Relaxed structures: Pt2In3Al

Biaxial strain was applied to Pt2In3Al in the (001) plane. Positive strain is tensile. Indices refer to the conventional cell of the ordered crystal (Cmmm). On the cubic axes of the simpler crystal in which Al and In aren't told apart, (001) is of the type {110}. The atoms and the rest of the lattice relaxed, so that the only stress is the imposed one.

Pt2In3Al (Cmmm), -1.5% biaxial strain in the (001) plane, relaxed in PBEsol (VASP):
{"group": "Cmmm", "cell": {"a": 8.725, "b": 12.35, "c": 4.5}, "sites": [["Al", "4i", 0, 0.3744, 0], ["In", "4i", 0, 0.128, 0], ["In", "8q", 0.2498, 0.1224, 0.5], ["Pt", "4g", 0.2321, 0.5, 0], ["Pt", "4j", 0, 0.2566, 0.5]]}

Pt2In3Al (Cmmm), -3% biaxial strain in the (001) plane, relaxed in PBEsol (VASP):
{"group": "Cmmm", "cell": {"a": 8.592, "b": 12.162, "c": 4.572}, "sites": [["Al", "4i", 0, 0.3731, 0], ["In", "4i", 0, 0.1306, 0], ["In", "8q", 0.249, 0.1205, 0.5], ["Pt", "4g", 0.2334, 0.5, 0], ["Pt", "4j", 0, 0.2565, 0.5]]}

Pt2In3Al (Cmmm), -4.5% biaxial strain in the (001) plane, relaxed in PBEsol (VASP):
{"group": "Cmmm", "cell": {"a": 8.459, "b": 11.974, "c": 4.631}, "sites": [["Al", "4i", 0, 0.3723, 0], ["In", "4i", 0, 0.1325, 0], ["In", "8q", 0.2484, 0.1189, 0.5], ["Pt", "4g", 0.2343, 0.5, 0], ["Pt", "4j", 0, 0.2564, 0.5]]}

Pt2In3Al (Cmmm), -4.5% biaxial strain in the (001) plane, other dimensions held, relaxed in PBEsol (VASP):
{"group": "Cmmm", "cell": {"a": 8.459, "b": 11.974, "c": 4.426}, "sites": [["Al", "4i", 0, 0.3721, 0], ["In", "4i", 0, 0.1287, 0], ["In", "8q", 0.2479, 0.1213, 0.5], ["Pt", "4g", 0.2325, 0.5, 0], ["Pt", "4j", 0, 0.2572, 0.5]]}
